Crystal record: HoSb2O4I (P4/mmm)

This crystal was built from HoBi2O4I (P4/mmm) by replacing Bi by Sb.

How was it computed?
The geometry is from PBEsol (VASP, 520 eV cutoff) under symmetry constraints. Single-point runs followed with the hybrid HSE06 (VASP) and PBEsol+SOC (VASP).

Computing times, on virtual CPUs of a shared Intel Xeon server
Method | k-points | One run
PBEsol (VASP) | 10×10×4 | 2.6 min on 16 CPUs
PBEsol+SOC (VASP) | 10×10×4 | 36 min on 8 CPUs
r2SCAN (VASP) | 10×10×4 | 8.9 min on 16 CPUs
mBEEF (VASP) | 10×10×4 | 85 min on 2 CPUs
DD-PBE0 (VASP) | 6×6×2 | 26 min on 16 CPUs
HSE06 (VASP) | 6×6×2 | 34 min on 16 CPUs
One run is the wall time to compute the 8-atom cell from scratch, at fixed geometry with those k-points, plus any analysis of its bands, orbitals and charges, which differs between methods. One run of DD-PBE0 (VASP) leaves out the run for its permittivity.

The formation energy's elemental references include the I2 molecule. PBEsol: Without U the 4f levels lie too near the Fermi level. HSE06: An open 4f shell can settle in one of several states. PBEsol+SOC: Without U the 4f levels lie too near the Fermi level; the spins' axis needn't be the easy one; such a functional's orbital moments tend to be too small, by 30 to 50% in metallic Fe and Co and several times over in CoO; the orbital moments and any gap depend on which of an open shell's states the run finds, which needn't be the lowest. The spins were started parallel, and another order may lie lower.

Where are the atoms?
data_HoSb2O4I
_symmetry_space_group_name_H-M 'P4/mmm'
_symmetry_Int_Tables_number 123
_cell_length_a 3.799
_cell_length_b 3.799
_cell_length_c 9.304
_cell_angle_alpha 90
_cell_angle_beta 90
_cell_angle_gamma 90
loop_
_atom_site_label
_atom_site_fract_x
_atom_site_fract_y
_atom_site_fract_z
O1 0 0.5 0.149
I1 0 0 0.5
Ho1 0 0 0
Sb1 0.5 0.5 0.2604

What does the calculation predict?
Band gap (eV): PBEsol gives 0.45, HSE06 gives 1.54, PBEsol+SOC gives 0.25
Formation energy (eV/atom): PBEsol gives −2.024
Spin moment per atom (μB): PBEsol gives 0.50, HSE06 gives 0.50, PBEsol+SOC gives 0.48
Volume per atom (Å³): PBEsol gives 16.79

In PBEsol the valence edge is mainly Ho f; the conduction edge is mainly Ho f.

What is known of its stability?
At 0 K, the machine-learned potential MACE-MPA-0 finds no imaginary vibration in a supercell of 32 atoms.